Computed properties of Mo5Ni4 (I4/mmm)

Mo5Ni4 was derived from Fe5Ni4 (I4/mmm) by replacing Fe by Mo.

How was it computed?
The geometry is from PBEsol (VASP, 500 eV cutoff) under symmetry constraints. Values from the machine-learned potential PET-OMat-S follow a separate relaxation.

Computing times, on virtual CPUs of a shared AMD EPYC server
Method | k-points | One run
PBEsol (VASP) | 9×9×9 | 2.1 min on 6 CPUs
PET-OMat-S | n/a | under 1 s on 1 CPU
One run is the wall time to compute the 9-atom cell from scratch, at fixed geometry with those k-points, plus any analysis of its bands, orbitals and charges, which differs between methods.

The properties listed below are for a state with no moment on Ni. The density of states is a broadened average over interpolated bands, and can be 20% or more from the value at the Fermi level itself.

What does the calculation predict?
Formation energy (eV/atom): PBEsol gives 0.057, PET-OMat-S gives 0.059
Volume per atom (Å³): PBEsol gives 13.10, PET-OMat-S gives 13.47
Bulk modulus (GPa): PET-OMat-S gives 234
Density of states at E_F (states/eV per atom): PBEsol gives 0.89

It has no band gap in PBEsol, and the states at the Fermi level are mainly Mo d and Ni d. The force field EAM has no result, as it relaxes the crystal to another structure.

What is known of its stability?
At 0 K, PET-OMat-S finds no imaginary vibration in a supercell of 72 atoms. In PBEsol it is unstable against its elements.

Where are the atoms?
The crystal is tetragonal (I4/mmm). Its primitive cell in extended XYZ format, in Å:
9
Lattice="-4.0676 4.0676 1.7819 4.0676 -4.0676 1.7819 4.0676 4.0676 -1.7819" pbc="T T T"
Mo 0 0 0
Mo 2.605 0 0
Mo 5.53 0 0
Mo 0 2.605 0
Mo 0 5.53 0
Ni 2.691 2.691 0
Ni 1.376 1.376 1.782
Ni 1.376 -1.376 1.782
Ni -1.376 1.376 1.782